Crystal record: MgCu3O4 (Pm-3m)

MgCu3O4 was modelled from HgO (P3221) by replacing Hg by Mg, then replacing 75% of the Mg by Cu in an ordered pattern.

r2SCAN: meta-GGA DFT (VASP), gave the structure
PBEsol: plane-wave DFT (VASP), relaxed for itself
RPA@r2SCAN: random-phase approximation (VASP), at the r2SCAN geometry

Computing times, on virtual CPUs of a shared Intel Xeon server
Method | k-points | One run
r2SCAN (VASP) | 8×8×8 | not given
r2SCAN (GPAW) | 8×8×8 | 5.9 min on 8 CPUs
PBEsol (VASP) | 8×8×8 | not given
r2SCAN+D3(BJ) (VASP) | 8×8×8 | not given
r2SCAN-L (VASP) | 8×8×8 | not given
RPA@r2SCAN (VASP) | n/a | not given
PBEsol+DMFT (w2dynamics) | 16×16×16 | not given
One run is the wall time to compute the 8-atom cell from scratch, at fixed geometry with those k-points, plus any analysis of its bands, orbitals and charges, which differs between methods. The RPA's time for a cell covers about twenty starts of its program, on the primitive cell and several k-meshes, which count as one run. DMFT's k-points and times are for primitive cells, which can have fewer atoms, and one run covers its bands and all the iterations of its loop.

A machine-learned potential finds that this structure, once disturbed, distorts and gains at least 35 meV per atom. The RPA's numerical error is about 5 meV per atom in a crystal with a clear gap and 15 in one without, or at times three times that, so it doesn't resolve smaller differences. The density of states is a broadened average over interpolated bands, and can be 20% or more from the value at the Fermi level itself.

data_MgCu3O4
_symmetry_space_group_name_H-M 'Pm-3m'
_symmetry_Int_Tables_number 221
_cell_length_a 4.191
_cell_length_b 4.191
_cell_length_c 4.191
_cell_angle_alpha 90
_cell_angle_beta 90
_cell_angle_gamma 90
loop_
_atom_site_label
_atom_site_fract_x
_atom_site_fract_y
_atom_site_fract_z
O1 0 0 0
O2 0 0.5 0.5
Cu1 0 0 0.5
Mg1 0.5 0.5 0.5

Property | r2SCAN | PBEsol | RPA@r2SCAN
Formation energy (eV/atom) | −1.237 | −1.112 | −1.175
Volume per atom (Å³) | 9.20 | 9.15 | n/a
Bulk modulus (GPa) | n/a | 194 | n/a
Density of states within 0.4 eV of E_F (states/eV per atom) | 0.53 | 0.53 | n/a

It has no band gap in r2SCAN, and the states at the Fermi level are mainly Cu d and O p. The hybrid HSE06 in the program VASP has no result, as it failed a test of convergence. Dynamical mean-field theory (PBEsol+DMFT in w2dynamics; U = 9.4 eV and J = 0.98 eV on Cu d; a static U of 8 eV on O p) describes the paramagnet at 600 K. Such results depend on U and J, and a gap is typically 0.6 eV off. The paramagnet is an insulator, whose states are 70% Cu d just below the gap and 91% just above. It has a gap of about 3.2 eV and unscreened d moments of up to 0.9 μB.

At 0 K, PBEsol finds no imaginary vibration at the zone centre, though the machine-learned potential MACE-MPA-0 finds it unstable, with imaginary vibration in a supercell of 64 atoms (down to 192i cm⁻¹).